Relaxed structures: Al4P3As

In Al4P3As, one As atom in 4 was replaced by S, Ge or Sb. All runs used one cell of 32 atoms, in which the atoms and the lattice relaxed.

S substituting for As in Al4P3As (R3m), 1 in 4, relaxed in PBEsol (GPAW):
{"group": "R3m", "cell": {"a": 7.785, "c": 38.144}, "sites": [["Al", "3a", 0, 0, 0.2502], ["Al", "3a", 0, 0, 0.5009], ["Al", "3a", 0, 0, 0.7521], ["Al", "3a", 0, 0, 0.9973], ["Al", "9b", 0.001, 0.5005, 0.5006], ["Al", "9b", 0.0036, 0.5018, 0.9979], ["Al", "9b", 0.1667, 0.3335, 0.5823], ["Al", "9b", 0.167, 0.3339, 0.0858], ["As", "9b", 0.0026, 0.5013, 0.6883], ["P", "3a", 0, 0, 0.1875], ["P", "3a", 0, 0, 0.4388], ["P", "3a", 0, 0, 0.9357], ["P", "9b", 0, 0.5, 0.1872], ["P", "9b", 0.0011, 0.5005, 0.4381], ["P", "9b", 0.168, 0.336, 0.2698], ["S", "3a", 0, 0, 0.6874]]}

S substituting for As in Al4P3As (R3m), 1 in 4, relaxed in PBE+D3(BJ) (CP2K):
{"group": "R3m", "cell": {"a": 7.757, "c": 37.992}, "sites": [["Al", "3a", 0, 0, 0.0029], ["Al", "3a", 0, 0, 0.2479], ["Al", "3a", 0, 0, 0.499], ["Al", "3a", 0, 0, 0.7498], ["Al", "9b", 0, 0.5, 0.7511], ["Al", "9b", 0.0005, 0.5003, 0.2474], ["Al", "9b", 0.1672, 0.3343, 0.8327], ["Al", "9b", 0.1684, 0.3368, 0.3355], ["As", "9b", 0.168, 0.3361, 0.645], ["P", "3a", 0, 0, 0.0644], ["P", "3a", 0, 0, 0.5611], ["P", "3a", 0, 0, 0.8125], ["P", "9b", 0.0027, 0.5014, 0.0636], ["P", "9b", 0.1667, 0.3334, 0.1462], ["P", "9b", 0.1673, 0.3345, 0.8951], ["S", "3a", 0, 0, 0.3127]]}

Ge substituting for As in Al4P3As (R3m), 1 in 4, relaxed in PBEsol (GPAW):
{"group": "R3m", "cell": {"a": 7.791, "c": 38.64}, "sites": [["Al", "3a", 0, 0, 0.2486], ["Al", "3a", 0, 0, 0.5005], ["Al", "3a", 0, 0, 0.7529], ["Al", "3a", 0, 0, 0.9978], ["Al", "9b", 0.0005, 0.5003, 0.7522], ["Al", "9b", 0.1668, 0.3335, 0.5823], ["Al", "9b", 0.1672, 0.3344, 0.834], ["Al", "9b", 0.1679, 0.3358, 0.3302], ["As", "9b", 0.167, 0.3341, 0.0214], ["Ge", "3a", 0, 0, 0.6898], ["P", "3a", 0, 0, 0.1876], ["P", "3a", 0, 0, 0.4388], ["P", "3a", 0, 0, 0.9363], ["P", "9b", 0.0011, 0.5006, 0.9356], ["P", "9b", 0.1668, 0.3335, 0.5208], ["P", "9b", 0.1673, 0.3346, 0.7727]]}

Ge substituting for As in Al4P3As (R3m), 1 in 4, relaxed in PBE+D3(BJ) (CP2K):
{"group": "R3m", "cell": {"a": 7.764, "c": 38.519}, "sites": [["Al", "3a", 0, 0, 0.2486], ["Al", "3a", 0, 0, 0.5006], ["Al", "3a", 0, 0, 0.753], ["Al", "3a", 0, 0, 0.9976], ["Al", "9b", 0.0005, 0.5002, 0.7523], ["Al", "9b", 0.1668, 0.3336, 0.5822], ["Al", "9b", 0.1672, 0.3344, 0.8341], ["Al", "9b", 0.1679, 0.3358, 0.33], ["As", "9b", 0.167, 0.334, 0.0214], ["Ge", "3a", 0, 0, 0.6898], ["P", "3a", 0, 0, 0.1876], ["P", "3a", 0, 0, 0.439], ["P", "3a", 0, 0, 0.9362], ["P", "9b", 0.0011, 0.5005, 0.9355], ["P", "9b", 0.1668, 0.3336, 0.5208], ["P", "9b", 0.1672, 0.3345, 0.7728]]}

Sb substituting for As in Al4P3As (R3m), 1 in 4, relaxed in PBEsol (GPAW):
{"group": "R3m", "cell": {"a": 7.856, "c": 38.512}, "sites": [["Al", "3a", 0, 0, 0.2483], ["Al", "3a", 0, 0, 0.5008], ["Al", "3a", 0, 0, 0.7555], ["Al", "3a", 0, 0, 0.9979], ["Al", "9b", 0.0143, 0.5071, 0.9967], ["Al", "9b", 0.1668, 0.3337, 0.5826], ["Al", "9b", 0.1671, 0.3342, 0.0853], ["Al", "9b", 0.1672, 0.3344, 0.8343], ["As", "9b", 0.001, 0.5005, 0.6879], ["P", "3a", 0, 0, 0.1872], ["P", "3a", 0, 0, 0.4388], ["P", "3a", 0, 0, 0.9361], ["P", "9b", 0.0023, 0.5012, 0.9353], ["P", "9b", 0.1667, 0.3334, 0.5208], ["P", "9b", 0.1682, 0.3364, 0.7727], ["Sb", "3a", 0, 0, 0.6882]]}

Sb substituting for As in Al4P3As (R3m), 1 in 4, relaxed in PBE+D3(BJ) (CP2K):
{"group": "R3m", "cell": {"a": 7.83, "c": 38.395}, "sites": [["Al", "3a", 0, 0, 0.0023], ["Al", "3a", 0, 0, 0.2443], ["Al", "3a", 0, 0, 0.4992], ["Al", "3a", 0, 0, 0.7518], ["Al", "9b", 0.0003, 0.5002, 0.7507], ["Al", "9b", 0.0009, 0.5004, 0.2479], ["Al", "9b", 0.0011, 0.5005, 0.499], ["Al", "9b", 0.174, 0.348, 0.3367], ["As", "9b", 0.1672, 0.3344, 0.6455], ["P", "3a", 0, 0, 0.064], ["P", "3a", 0, 0, 0.5611], ["P", "3a", 0, 0, 0.8128], ["P", "9b", 0.0001, 0.5001, 0.8125], ["P", "9b", 0.0031, 0.5015, 0.5605], ["P", "9b", 0.1679, 0.3358, 0.3982], ["Sb", "3a", 0, 0, 0.3118]]}
